Relaxed structures: CsGeCl3

In CsGeCl3, every Ge atom was replaced by Cd, Sn or Pb. Each began in the structure of CsGeCl3, and the atoms and the lattice relaxed within its symmetry.

CsGeCl3 (Pm-3m), unstable to distortion according to a learned potential, relaxed in PBEsol (GPAW):
{"group": "Pm-3m", "cell": {"a": 5.202}, "sites": [["Cl", "3c", 0, 0.5, 0.5], ["Cs", "1a", 0, 0, 0], ["Ge", "1b", 0.5, 0.5, 0.5]]}

CsGeCl3 (Pm-3m), unstable to distortion according to a learned potential, relaxed in RPBE (VASP):
{"group": "Pm-3m", "cell": {"a": 5.455}, "sites": [["Cl", "3c", 0, 0.5, 0.5], ["Cs", "1a", 0, 0, 0], ["Ge", "1b", 0.5, 0.5, 0.5]]}

CsGeCl3 (Pm-3m), unstable to distortion according to a learned potential, relaxed in MS2 (VASP):
{"group": "Pm-3m", "cell": {"a": 5.265}, "sites": [["Cl", "3c", 0, 0.5, 0.5], ["Cs", "1a", 0, 0, 0], ["Ge", "1b", 0.5, 0.5, 0.5]]}

CsGeCl3 (Pm-3m), unstable to distortion according to a learned potential, relaxed in optB88-vdW (CP2K):
{"group": "Pm-3m", "cell": {"a": 5.305}, "sites": [["Cl", "3c", 0, 0.5, 0.5], ["Cs", "1a", 0, 0, 0], ["Ge", "1b", 0.5, 0.5, 0.5]]}

CsCdCl3 (Pm-3m), relaxed in PBEsol (GPAW):
{"group": "Pm-3m", "cell": {"a": 5.197}, "sites": [["Cd", "1b", 0.5, 0.5, 0.5], ["Cl", "3c", 0, 0.5, 0.5], ["Cs", "1a", 0, 0, 0]]}

CsCdCl3 (Pm-3m), relaxed in RPBE (VASP):
{"group": "Pm-3m", "cell": {"a": 5.457}, "sites": [["Cd", "1b", 0.5, 0.5, 0.5], ["Cl", "3c", 0, 0.5, 0.5], ["Cs", "1a", 0, 0, 0]]}

CsCdCl3 (Pm-3m), relaxed in optB88-vdW (CP2K):
{"group": "Pm-3m", "cell": {"a": 5.297}, "sites": [["Cd", "1b", 0.5, 0.5, 0.5], ["Cl", "3c", 0, 0.5, 0.5], ["Cs", "1a", 0, 0, 0]]}

CsSnCl3 (Pm-3m), unstable to distortion according to a learned potential, relaxed in PBEsol (GPAW):
{"group": "Pm-3m", "cell": {"a": 5.495}, "sites": [["Cl", "3c", 0, 0.5, 0.5], ["Cs", "1a", 0, 0, 0], ["Sn", "1b", 0.5, 0.5, 0.5]]}

CsSnCl3 (Pm-3m), unstable to distortion according to a learned potential, relaxed in RPBE (VASP):
{"group": "Pm-3m", "cell": {"a": 5.745}, "sites": [["Cl", "3c", 0, 0.5, 0.5], ["Cs", "1a", 0, 0, 0], ["Sn", "1b", 0.5, 0.5, 0.5]]}

CsSnCl3 (Pm-3m), unstable to distortion according to a learned potential, relaxed in MS2 (VASP):
{"group": "Pm-3m", "cell": {"a": 5.554}, "sites": [["Cl", "3c", 0, 0.5, 0.5], ["Cs", "1a", 0, 0, 0], ["Sn", "1b", 0.5, 0.5, 0.5]]}

CsSnCl3 (Pm-3m), unstable to distortion according to a learned potential, relaxed in optB88-vdW (CP2K):
{"group": "Pm-3m", "cell": {"a": 5.602}, "sites": [["Cl", "3c", 0, 0.5, 0.5], ["Cs", "1a", 0, 0, 0], ["Sn", "1b", 0.5, 0.5, 0.5]]}

CsPbCl3 (Pm-3m), unstable to distortion according to a learned potential, relaxed in PBEsol (GPAW):
{"group": "Pm-3m", "cell": {"a": 5.604}, "sites": [["Cl", "3c", 0, 0.5, 0.5], ["Cs", "1a", 0, 0, 0], ["Pb", "1b", 0.5, 0.5, 0.5]]}

CsPbCl3 (Pm-3m), unstable to distortion according to a learned potential, relaxed in RPBE (VASP):
{"group": "Pm-3m", "cell": {"a": 5.852}, "sites": [["Cl", "3c", 0, 0.5, 0.5], ["Cs", "1a", 0, 0, 0], ["Pb", "1b", 0.5, 0.5, 0.5]]}

CsPbCl3 (Pm-3m), unstable to distortion according to a learned potential, relaxed in MS2 (VASP):
{"group": "Pm-3m", "cell": {"a": 5.666}, "sites": [["Cl", "3c", 0, 0.5, 0.5], ["Cs", "1a", 0, 0, 0], ["Pb", "1b", 0.5, 0.5, 0.5]]}

CsPbCl3 (Pm-3m), unstable to distortion according to a learned potential, relaxed in optB88-vdW (CP2K):
{"group": "Pm-3m", "cell": {"a": 5.688}, "sites": [["Cl", "3c", 0, 0.5, 0.5], ["Cs", "1a", 0, 0, 0], ["Pb", "1b", 0.5, 0.5, 0.5]]}

CsSnCl3 (Pm-3m), held on the lattice of CsGeCl3, relaxed in PBEsol (GPAW):
{"group": "Pm-3m", "cell": {"a": 5.202}, "sites": [["Cl", "3c", 0, 0.5, 0.5], ["Cs", "1a", 0, 0, 0], ["Sn", "1b", 0.5, 0.5, 0.5]]}

CsSnCl3 (Pm-3m), held on the lattice of CsGeCl3, relaxed in RPBE (VASP):
{"group": "Pm-3m", "cell": {"a": 5.455}, "sites": [["Cl", "3c", 0, 0.5, 0.5], ["Cs", "1a", 0, 0, 0], ["Sn", "1b", 0.5, 0.5, 0.5]]}

CsSnCl3 (Pm-3m), held on the lattice of CsGeCl3, relaxed in MS2 (VASP):
{"group": "Pm-3m", "cell": {"a": 5.264}, "sites": [["Cl", "3c", 0, 0.5, 0.5], ["Cs", "1a", 0, 0, 0], ["Sn", "1b", 0.5, 0.5, 0.5]]}

CsSnCl3 (Pm-3m), held on the lattice of CsGeCl3, relaxed in optB88-vdW (CP2K):
{"group": "Pm-3m", "cell": {"a": 5.305}, "sites": [["Cl", "3c", 0, 0.5, 0.5], ["Cs", "1a", 0, 0, 0], ["Sn", "1b", 0.5, 0.5, 0.5]]}
